Computed properties of BaLa2Ni (R3m)

BaLa2Ni was modelled from BaLa2Co (R3m) by replacing Co by Ni.

r2SCAN: meta-GGA DFT (our DFT code), gave the structure
HSE06: hybrid DFT (our DFT code), relaxed for itself
PBEsol: plane-wave DFT (our DFT code), relaxed for itself
MACE-MPA-0: machine-learned potential, relaxed for itself

Computing times, on virtual CPUs of a shared AMD EPYC server
Method | k-points | One run
r2SCAN (our DFT code) | 10×10×10 | 1.7 min on 1 CPU
PBEsol (our DFT code) | 10×10×10 | 60 s on 1 CPU
LAK (VASP) | 10×10×10 | not given
HSE06 (our DFT code) | 8×8×8 | 91 s on 8 CPUs
MACE-MPA-0 | n/a | under 1 s on 1 CPU
One run is the wall time to compute the 4-atom cell from scratch, at fixed geometry with those k-points, plus any analysis of its bands, orbitals and charges, which differs between methods.

The properties listed below are for a state with no moment on Ni. The Fermi velocity is from interpolated bands, which at times puts it 10 to 20% too low. HSE06 tends to make a metal's bands too wide and its moments too large, so a GGA is often nearer to measurement. The density of states is a broadened average over interpolated bands, and can be 20% or more from the value at the Fermi level itself.

Property | Method and value
Formation energy (eV/atom) | r2SCAN gives −0.069, HSE06 gives −0.089, PBEsol gives −0.064, MACE-MPA-0 gives −0.110
Volume per atom (Å³) | r2SCAN gives 38.43, HSE06 gives 39.15, PBEsol gives 35.42, MACE-MPA-0 gives 37.76
Density of states at E_F (states/eV per atom) | r2SCAN gives 1.27, HSE06 gives 1.02, PBEsol gives 1.38
Highest phonon at Γ (cm⁻¹) | r2SCAN gives 143, HSE06 gives 142, PBEsol gives 149, MACE-MPA-0 gives 120
Mean Fermi velocity (10⁵ m/s) | r2SCAN gives 1.9, HSE06 gives 2.1, PBEsol gives 1.8

It has no band gap in r2SCAN. It has none in HSE06 either.

At 0 K, PBEsol finds no imaginary vibration at the zone centre, though MACE-MPA-0 finds a vibration that is very soft or unstable.

Trigonal, R3m (No. 160, hexagonal axes), with a = 4.190 Å, c = 30.332 Å
Ni 3a (0, 0, 0.1642)
Ba 3a (0, 0, 0.0003)
La 3a (0, 0, 0.7823), 3a (0, 0, 0.5470)